ZrRh5Al4 (P4/mmm)

The starting structure is a calculated one from the Alexandria database (agm006121928).

We optimised the atoms and lattice with plane-wave r2SCAN in our DFT code, keeping the symmetry. We then ran the hybrid HSE06 (our DFT code) on the result. For comparison we relaxed it with PBEsol (our DFT code) and the machine-learned potential SevenNet-0.

Computing times, on virtual CPUs of a shared AMD EPYC server
Method | k-points | One run
r2SCAN (our DFT code) | 10×10×2 | 49 s on 1 CPU
r2SCAN (VASP) | 10×10×2 | not given
PBEsol (our DFT code) | 10×10×2 | 28 s on 1 CPU
r2SCAN+SOC (our DFT code) | 10×10×2 | 57 s on 2 CPUs
HSE06 (our DFT code) | 10×10×2 | 47 s on 4 CPUs
HISS (our DFT code) | 10×10×2 | 55 s on 4 CPUs
SevenNet-0 | n/a | under 1 s on 1 CPU
One run is the wall time to compute the 10-atom cell from scratch, at fixed geometry with those k-points, plus any analysis of its bands, orbitals and charges, which differs between methods.

HSE06 tends to make a metal's bands too wide and its moments too large, so a GGA is often nearer to measurement. The density of states is a broadened average over interpolated bands, and can be 20% or more from the value at the Fermi level itself.

{"space_group": "P4/mmm (No. 123)", "abc_angstrom": [2.967, 2.967, 15.96], "angles": [90, 90, 90], "sites": [["Al", "2g", 0, 0, 0.2144], ["Al", "2g", 0, 0, 0.4051], ["Zr", "1a", 0, 0, 0], ["Rh", "1d", 0.5, 0.5, 0.5], ["Rh", "2h", 0.5, 0.5, 0.1234], ["Rh", "2h", 0.5, 0.5, 0.3132]]}

Formation energy (eV/atom): r2SCAN gives −1.099, PBEsol gives −1.027, SevenNet-0 gives −1.034
Volume per atom (Å³): r2SCAN gives 14.05, PBEsol gives 13.91, SevenNet-0 gives 14.33
Bulk modulus (GPa): PBEsol gives 205, SevenNet-0 gives 197
Density of states at E_F (states/eV per atom): r2SCAN gives 0.29, HSE06 gives 0.19, PBEsol gives 0.34
Shear modulus (GPa): PBEsol gives 101, SevenNet-0 gives 47
Debye temperature from elasticity (K): PBEsol gives 475, SevenNet-0 gives 329
Highest phonon at Γ (cm⁻¹): PBEsol gives 405, SevenNet-0 gives 370

It has no band gap in r2SCAN, and the states at the Fermi level are mainly Rh d and Zr d. It has none in HSE06 or HISS either.

At 0 K, PBEsol finds no imaginary vibration at the zone centre.